Relaxed structures: NaLi2BiBr6

One point defect at a time was put into NaLi2BiBr6: Bi-on-Li antisite (site 1 of 2); Li vacancy (site 2 of 2); Bi interstitial. The perfect cell has 40 atoms. Its lattice was held, and the atoms relaxed.

NaLi2BiBr6 (R3), relaxed in r2SCAN:
{"group": "R3", "cell": {"a": 7.104, "c": 19.388}, "sites": [["Bi", "3a", 0, 0, 0.4883], ["Br", "9b", 0.0071, 0.6305, 0.0617], ["Br", "9b", 0.0103, 0.3631, 0.5608], ["Li", "3a", 0, 0, 0.2932], ["Li", "3a", 0, 0, 0.8056], ["Na", "3a", 0, 0, 0.9988]]}

NaLi2BiBr6 (R3), relaxed in PBEsol:
{"group": "R3", "cell": {"a": 7.04, "c": 19.108}, "sites": [["Bi", "3a", 0, 0, 0.4892], ["Br", "9b", 0.0055, 0.6229, 0.06], ["Br", "9b", 0.0096, 0.3669, 0.5599], ["Li", "3a", 0, 0, 0.2966], ["Li", "3a", 0, 0, 0.8066], ["Na", "3a", 0, 0, 0.0013]]}

A neutral Bi-on-Li antisite (site 1 of 2) in NaLi2BiBr6 (R3), 40-atom cell, relaxed in r2SCAN:
{"group": "R3", "cell": {"a": 14.208, "c": 19.388}, "sites": [["Bi", "3a", 0, 0, 0.5457], ["Bi", "3a", 0, 0, 0.7118], ["Bi", "9b", 0.1677, 0.8182, 0.8254], ["Br", "9b", 0.0029, 0.3455, 0.895], ["Br", "9b", 0.0044, 0.6939, 0.0616], ["Br", "9b", 0.0079, 0.852, 0.2315], ["Br", "9b", 0.0183, 0.2051, 0.716], ["Br", "9b", 0.1386, 0.6722, 0.2342], ["Br", "9b", 0.1574, 0.0065, 0.4125], ["Br", "9b", 0.1616, 0.492, 0.7284], ["Br", "9b", 0.1636, 0.1555, 0.8845], ["Li", "3a", 0, 0, 0.3482], ["Li", "9b", 0.1593, 0.3376, 0.1302], ["Li", "9b", 0.1724, 0.3528, 0.6237], ["Na", "3a", 0, 0, 0.9813], ["Na", "9b", 0.0248, 0.5199, 0.9994]]}

A neutral Bi-on-Li antisite (site 1 of 2) in NaLi2BiBr6 (R3), 40-atom cell, relaxed in PBEsol:
{"group": "R3", "cell": {"a": 14.081, "c": 19.108}, "sites": [["Bi", "3a", 0, 0, 0.5385], ["Bi", "3a", 0, 0, 0.7088], ["Bi", "9b", 0.1682, 0.8188, 0.8258], ["Br", "9b", 0.0015, 0.3437, 0.8957], ["Br", "9b", 0.0046, 0.699, 0.0584], ["Br", "9b", 0.013, 0.8559, 0.2311], ["Br", "9b", 0.0234, 0.2085, 0.7144], ["Br", "9b", 0.138, 0.6741, 0.233], ["Br", "9b", 0.1579, 0.0125, 0.4138], ["Br", "9b", 0.1592, 0.4915, 0.7285], ["Br", "9b", 0.1635, 0.1522, 0.8801], ["Li", "3a", 0, 0, 0.3403], ["Li", "9b", 0.1601, 0.3344, 0.1369], ["Li", "9b", 0.1737, 0.8198, 0.6265], ["Na", "3a", 0, 0, 0.9811], ["Na", "9b", 0.0254, 0.5208, 0.0041]]}

A neutral Li vacancy (site 2 of 2) in NaLi2BiBr6 (R3), 40-atom cell, relaxed in r2SCAN:
{"group": "R3", "cell": {"a": 14.208, "c": 19.388}, "sites": [["Bi", "3a", 0, 0, 0.4841], ["Bi", "9b", 0.1638, 0.8292, 0.8218], ["Br", "9b", 0.0109, 0.3364, 0.2302], ["Br", "9b", 0.0111, 0.8387, 0.2255], ["Br", "9b", 0.0209, 0.1713, 0.7256], ["Br", "9b", 0.0226, 0.67, 0.726], ["Br", "9b", 0.1507, 0.4794, 0.7295], ["Br", "9b", 0.1559, 0.671, 0.2271], ["Br", "9b", 0.1635, 0.1496, 0.8913], ["Br", "9b", 0.1685, 0.0203, 0.4007], ["Li", "3a", 0, 0, 0.7986], ["Li", "9b", 0.0027, 0.5025, 0.8082], ["Li", "9b", 0.0034, 0.4997, 0.2942], ["Na", "3a", 0, 0, 0.9967], ["Na", "9b", 0.0051, 0.5035, 0.999]]}

A neutral Li vacancy (site 2 of 2) in NaLi2BiBr6 (R3), 40-atom cell, relaxed in PBEsol:
{"group": "R3", "cell": {"a": 14.081, "c": 19.108}, "sites": [["Bi", "3a", 0, 0, 0.4847], ["Bi", "9b", 0.1637, 0.8297, 0.8224], ["Br", "9b", 0.0129, 0.3386, 0.2294], ["Br", "9b", 0.0133, 0.8408, 0.2251], ["Br", "9b", 0.0233, 0.1703, 0.7246], ["Br", "9b", 0.0259, 0.6695, 0.7242], ["Br", "9b", 0.1469, 0.4764, 0.7281], ["Br", "9b", 0.1549, 0.6706, 0.2267], ["Br", "9b", 0.1639, 0.1474, 0.8902], ["Br", "9b", 0.1702, 0.0254, 0.3989], ["Li", "3a", 0, 0, 0.8007], ["Li", "9b", 0.0023, 0.5023, 0.8093], ["Li", "9b", 0.0028, 0.4996, 0.2969], ["Na", "3a", 0, 0, 0.9992], ["Na", "9b", 0.0056, 0.5035, 0.0019]]}

A neutral Bi interstitial in NaLi2BiBr6 (R3), 40-atom cell, relaxed in r2SCAN:
{"group": "R3", "cell": {"a": 14.208, "c": 19.388}, "sites": [["Bi", "3a", 0, 0, 0.0696], ["Bi", "3a", 0, 0, 0.9094], ["Bi", "9b", 0.0021, 0.5066, 0.9968], ["Br", "9b", 0.0008, 0.6943, 0.5637], ["Br", "9b", 0.0029, 0.3341, 0.4106], ["Br", "9b", 0.0054, 0.8447, 0.7436], ["Br", "9b", 0.0313, 0.1744, 0.2224], ["Br", "9b", 0.1342, 0.6735, 0.727], ["Br", "9b", 0.1407, 0.4664, 0.5829], ["Br", "9b", 0.1631, 0.142, 0.39], ["Br", "9b", 0.1632, 0.0042, 0.5821], ["Li", "3a", 0, 0, 0.2963], ["Li", "3a", 0, 0, 0.6725], ["Li", "9b", 0.0153, 0.5088, 0.3157], ["Li", "9b", 0.1622, 0.8267, 0.1327], ["Na", "3a", 0, 0, 0.4883], ["Na", "9b", 0.1649, 0.826, 0.8374]]}

A neutral Bi interstitial in NaLi2BiBr6 (R3), 40-atom cell, relaxed in PBEsol:
{"group": "R3", "cell": {"a": 14.081, "c": 19.108}, "sites": [["Bi", "3a", 0, 0, 0.0715], ["Bi", "3a", 0, 0, 0.9086], ["Bi", "9b", 0.0013, 0.5088, 0.9969], ["Br", "9b", 0.0035, 0.3359, 0.41], ["Br", "9b", 0.0042, 0.7008, 0.5623], ["Br", "9b", 0.0065, 0.8467, 0.7449], ["Br", "9b", 0.0358, 0.1748, 0.22], ["Br", "9b", 0.1334, 0.6729, 0.7262], ["Br", "9b", 0.1416, 0.4644, 0.5818], ["Br", "9b", 0.1634, 0.0046, 0.582], ["Br", "9b", 0.1654, 0.1385, 0.3861], ["Li", "3a", 0, 0, 0.2959], ["Li", "3a", 0, 0, 0.6703], ["Li", "9b", 0.0172, 0.5047, 0.321], ["Li", "9b", 0.1632, 0.8262, 0.1338], ["Na", "3a", 0, 0, 0.4861], ["Na", "9b", 0.1641, 0.8222, 0.8411]]}
